MgCd4ZnSe6 (Cm)

The starting structure is that of CdSe (P6_3mc), with 1/6 of the Cd replaced by Zn and 1/6 of the Cd replaced by Mg in one ordered arrangement.

How was it computed?
Structure relaxed by r2SCAN in the program VASP. Also run on that structure: the hybrid HSE06@PBE (GPAW). Relaxed separately: PBEsol (VASP).

Computing times, on virtual CPUs of a shared Intel Xeon server
Method | k-points | One run
r2SCAN (VASP) | 6×6×3 | not given
r2SCAN (GPAW) | 6×6×3 | 19 min on 8 CPUs
PBEsol (VASP) | 6×6×3 | not given
GLLB-SC (GPAW) | 6×6×3 | 5.7 min on 2 CPUs
HSE06@PBE (GPAW) | 3×3×2 | 4.6 min on 4 CPUs
One run is the wall time to compute the 12-atom cell from scratch, at fixed geometry with those k-points, plus any analysis of its bands, orbitals and charges, which differs between methods.

Where are the atoms?
The crystal is monoclinic (Cm). Its primitive cell in extended XYZ format, in Å:
12
Lattice="0 -4.2536 0 -7.8699 2.1268 0.0101 2.6916 0 -9.8163" pbc="T T T"
Mg -4.557 0 -8.734
Zn -0.97 -2.127 -9.233
Se -3.208 -2.127 -8.143
Se -3.512 0 -0.744
Se 0.187 -2.127 -1.434
Se -5.18 -2.127 -4.24
Se -1.52 0 -4.732
Se 0.944 -2.127 -7.66
Cd -5.353 0 -2.675
Cd -1.222 0 -2.094
Cd 0.76 0 -6.073
Cd -2.861 -2.127 -5.516

Mg has 4 Se at 2.54 to 2.61 Å; Zn has 4 Se at 2.48 to 2.51 Å; Cd has 4 Se at 2.63 to 2.67 Å.

What does the calculation predict?
Property | r2SCAN | HSE06@PBE | PBEsol
Band gap (eV) | 1.44 | 1.75 | 0.86
Formation energy (eV/atom) | −0.876 | n/a | −0.676
Volume per atom (Å³) | 27.37 | n/a | 26.87
Harmonic-mean electron mass (m_e) | 0.124 | n/a | 0.084
Harmonic-mean hole mass (m_e) | 0.34 | n/a | 0.28

In r2SCAN the gap is direct; the valence edge is mainly Se p; the conduction edge is mainly Se s and Cd s.

What is known of its stability?
At 0 K, the machine-learned potential PET-OMAD-S+D3(BJ) finds no imaginary vibration in a supercell of 24 atoms.